Relaxed structures: Ba4GaO

One point defect at a time was put into Ba4GaO: O vacancy; Ba vacancy (13-fold site). The perfect cell has 24 atoms. Its lattice was held, and the atoms relaxed.

Ba4GaO (Pmn21), relaxed in PBEsol:
{"group": "Pmn2_1", "cell": {"a": 10.645, "b": 7.601, "c": 5.643}, "sites": [["Ba", "2a", 0, 0.1022, 0.9888], ["Ba", "2a", 0, 0.782, 0.4843], ["Ba", "4b", 0.1863, 0.3118, 0.4861], ["Ga", "2a", 0, 0.524, 0.9842], ["O", "2a", 0, 0.1072, 0.4721]]}

Ba4GaO (Pmn21), relaxed in r2SCAN+D3(BJ):
{"group": "Pmn2_1", "cell": {"a": 10.847, "b": 7.71, "c": 5.681}, "sites": [["Ba", "2a", 0, 0.1066, 0.9868], ["Ba", "2a", 0, 0.788, 0.4839], ["Ba", "4b", 0.1845, 0.3163, 0.485], ["Ga", "2a", 0, 0.5275, 0.9839], ["O", "2a", 0, 0.1119, 0.4771]]}

A neutral O vacancy in Ba4GaO (Pmn21), 24-atom cell, relaxed in r2SCAN:
23
Lattice="0 7.7412 5.7485 0 -7.7412 5.7485 10.9562 0 0" pbc="T T T"
Ba 5.478 0.863 2.928
Ga 5.478 -3.686 2.967
Ba 2.115 -2.372 2.959
Ba 8.841 -2.372 2.959
O 0 -0.82 2.955
Ba 0 1.744 2.955
Ba 0 -0.808 5.618
Ba 3.435 -5.397 5.774
Ba 7.522 -5.397 5.774
Ba 5.478 -1.663 5.833
Ga 0 3.719 5.797
O 5.478 -6.893 5.912
Ga 0 -4.017 5.867
O 5.478 0.843 5.948
Ba 3.437 2.343 5.88
Ba 7.519 2.343 5.88
Ba 5.478 6.079 5.852
Ba 0 6.928 6.041
Ga 5.478 -3.645 8.717
Ba 2.249 -2.611 8.71
Ba 8.708 -2.611 8.71
Ba 5.478 0.797 8.689
Ba 0 1.979 8.706

A neutral O vacancy in Ba4GaO (Pmn21), 24-atom cell, relaxed in PBEsol:
23
Lattice="0 7.6012 5.6432 0 -7.6012 5.6432 10.6454 0 0" pbc="T T T"
Ga 5.323 -3.669 2.91
Ba 2.072 -2.313 2.907
Ba 8.573 -2.313 2.907
O 0 -0.756 2.904
Ba 5.323 0.798 2.894
Ba 0 1.772 2.904
Ba 0 -0.747 5.536
Ba 3.307 -5.315 5.678
Ba 7.338 -5.315 5.678
Ba 5.323 -1.686 5.724
Ga 0 3.685 5.707
Ba 5.323 5.918 5.743
O 5.323 -6.804 5.787
Ga 0 -3.913 5.75
O 5.323 0.793 5.79
Ba 3.309 2.288 5.771
Ba 7.336 2.288 5.771
Ba 0 6.85 5.917
Ba 5.323 0.735 8.538
Ba 0 1.954 8.549
Ga 5.323 -3.612 8.555
Ba 2.184 -2.513 8.551
Ba 8.461 -2.513 8.551
